Relaxed structures: Sc2PBi

Films of Sc2PBi with (11-20) faces were cut to different thicknesses. Each has the bulk's composition, and bare surfaces. Indices refer to the conventional cell of the ordered crystal (R3m). The in-plane lattice was held at the bulk's, and all atoms relaxed.

Sc2PBi (R3m), relaxed in PBEsol (GPAW):
{"group": "R3m", "cell": {"a": 3.699, "c": 21.974}, "sites": [["Bi", "3a", 0, 0, 0.5646], ["P", "3a", 0, 0, 0.3958], ["Sc", "3a", 0, 0, 0.7949], ["Sc", "3a", 0, 0, 0.999]]}

The (11-20) surface of Sc2PBi (R3m), 3.7 Å film, relaxed in r2SCAN (VASP):
8
Lattice="7.5128 -0.1073 0 -1.8469 6.3449 0 0 0 14.8502" pbc="T T F"
Bi 4.96 0.724 5.837
Sc 6.055 3.283 6.956
Sc 2.01 4.512 6.962
P 0.736 2.369 7.447
P -0.188 5.542 7.403
Sc 6.979 0.111 7.894
Sc 2.933 1.339 7.888
Bi 4.036 3.896 9.013

The (11-20) surface of Sc2PBi (R3m), 3.7 Å film, relaxed in PBEsol (GPAW):
8
Lattice="7.63 -0.0034 0 -1.7907 6.1519 0 0 0 14.8502" pbc="T T F"
Bi 5.045 0.773 5.883
Sc 6.197 3.289 6.927
Sc 2.101 4.409 6.927
P 0.782 2.313 7.426
P -0.114 5.389 7.424
Sc 7.093 0.214 7.923
Sc 2.996 1.333 7.923
Bi 4.149 3.849 8.967

The (11-20) surface of Sc2PBi (R3m), 5.6 Å film, relaxed in r2SCAN (VASP):
12
Lattice="7.5128 -0.1073 0 -1.8469 6.3449 0 0 0 16.7004" pbc="T T F"
Bi 5.176 0.506 6.19
P -0.311 5.613 6.463
Sc 2.536 1.564 6.591
Sc 6.432 3.127 6.653
Sc 7.34 -0.098 8.35
P 0.729 2.511 8.35
Bi 4.057 3.513 8.35
Sc 1.489 5.118 8.35
Sc 6.432 3.127 10.047
Sc 2.536 1.564 10.109
P -0.311 5.613 10.237
Bi 5.176 0.506 10.51

The (11-20) surface of Sc2PBi (R3m), 5.6 Å film, relaxed in PBEsol (GPAW) (doubtful: this method may have relaxed the cell to another structure than the given one):
12
Lattice="7.63 -0.0034 0 -1.7907 6.1519 0 0 0 16.7004" pbc="T T F"
P -0.221 5.461 6.293
Sc 2.515 1.57 6.718
Sc 6.641 3.16 6.748
Bi 5.226 0.504 6.782
P 0.789 2.452 8.35
Bi 4.142 3.584 8.35
Sc 1.378 4.953 8.35
Sc -1.678 6.127 8.35
Bi 5.226 0.504 9.918
Sc 2.515 1.57 9.983
Sc 6.641 3.16 9.952
P -0.221 5.461 10.407

The (11-20) surface of Sc2PBi (R3m), 7.4 Å film, relaxed in r2SCAN (VASP):
16
Lattice="7.5128 -0.1073 0 -1.8469 6.3449 0 0 0 18.5506" pbc="T T F"
Bi 5.196 0.484 6.156
P -0.292 5.598 6.419
Sc 2.599 1.551 6.712
Sc 6.392 3.115 6.659
Sc 7.387 -0.083 8.203
Sc 1.481 5.031 8.225
P 0.673 2.506 8.318
Bi 4.085 3.575 8.35
Bi 5.009 0.403 10.201
P -0.25 5.678 10.232
Sc 2.404 1.858 10.325
Sc 6.463 3.089 10.347
Sc 1.676 4.724 11.839
Sc 7.316 -0.058 11.891
P 0.631 2.425 12.132
Bi 4.272 3.657 12.395

The (11-20) surface of Sc2PBi (R3m), 7.4 Å film, relaxed in PBEsol (GPAW) (doubtful: this method may have relaxed the cell to another structure than the given one):
16
Lattice="7.63 -0.0034 0 -1.7907 6.1519 0 0 0 18.5506" pbc="T T F"
P -0.22 5.467 6.356
Bi 5.199 0.599 6.541
Sc 2.516 1.575 6.739
Sc 6.642 3.142 6.688
Sc 7.612 -0.004 8.277
P 0.736 2.452 8.342
Sc 1.504 4.916 8.266
Bi 4.26 3.422 8.362
Bi 5.155 0.347 10.188
P -0.159 5.528 10.208
Sc 2.4 1.84 10.285
Sc 6.716 3.072 10.274
Sc 1.621 4.651 11.811
Sc 7.538 0.066 11.862
Bi 4.303 3.675 12.01
P 0.676 2.391 12.195
